Computed properties of TlIH6 (R-3m)

This crystal was built from CsIF6 (R-3m) by replacing Cs by Tl, then replacing F by H.

Method
PBEsol: plane-wave DFT (Quantum ESPRESSO), gave the structure
r2SCAN: meta-GGA DFT (GPAW), relaxed for itself
mBEEF: meta-GGA DFT (VASP), relaxed for itself

Computing times, on virtual CPUs of a shared Intel Xeon server
Method | k-points | One run
PBEsol (Quantum ESPRESSO) | 5×5×5 | 2.5 min on 1 CPU
r2SCAN (GPAW) | 5×5×5 | not given
mBEEF (VASP) | 5×5×5 | not given
HSE06 (VASP) | 3×3×3 | not given
One run is the wall time to compute the 8-atom cell from scratch, at fixed geometry with those k-points, plus any analysis of its bands, orbitals and charges, which differs between methods.

The cell's proportions changed by 73% as it relaxed. A machine-learned potential finds that this structure, once disturbed, distorts and gains at least 618 meV per atom. The formation energy's elemental references include the I2 molecule. mBEEF is a meta-GGA that was fitted to molecules, solids and adsorption together.

Structure
data_TlIH6
_symmetry_space_group_name_H-M 'R-3m'
_symmetry_Int_Tables_number 166
_cell_length_a 4.037
_cell_length_b 4.037
_cell_length_c 19.632
_cell_angle_alpha 90
_cell_angle_beta 90
_cell_angle_gamma 120
loop_
_atom_site_label
_atom_site_fract_x
_atom_site_fract_y
_atom_site_fract_z
H1 0.0861 0.1721 0.2556
I1 0 0 0.5
Tl1 0 0 0

Properties
Formation energy (eV/atom): PBEsol gives 0.543, r2SCAN gives 0.703
Volume per atom (Å³): PBEsol gives 11.55, r2SCAN gives 12.51, mBEEF gives 12.82
Highest TO phonon at Γ (cm⁻¹): r2SCAN gives 2089

It has no band gap in PBEsol. The hybrid r2SCANh in the program VASP has no result, as it ends with partly filled bands, in which exact exchange at long range can trap a run. The machine-learned potential SevenNet-l3i5 has no result, as its cell changes shape by over a third as it relaxes.

Stability
At 0 K, r2SCAN finds it unstable, with imaginary vibration at the zone centre (down to 1748i cm⁻¹). In PBEsol it is unstable against its elements.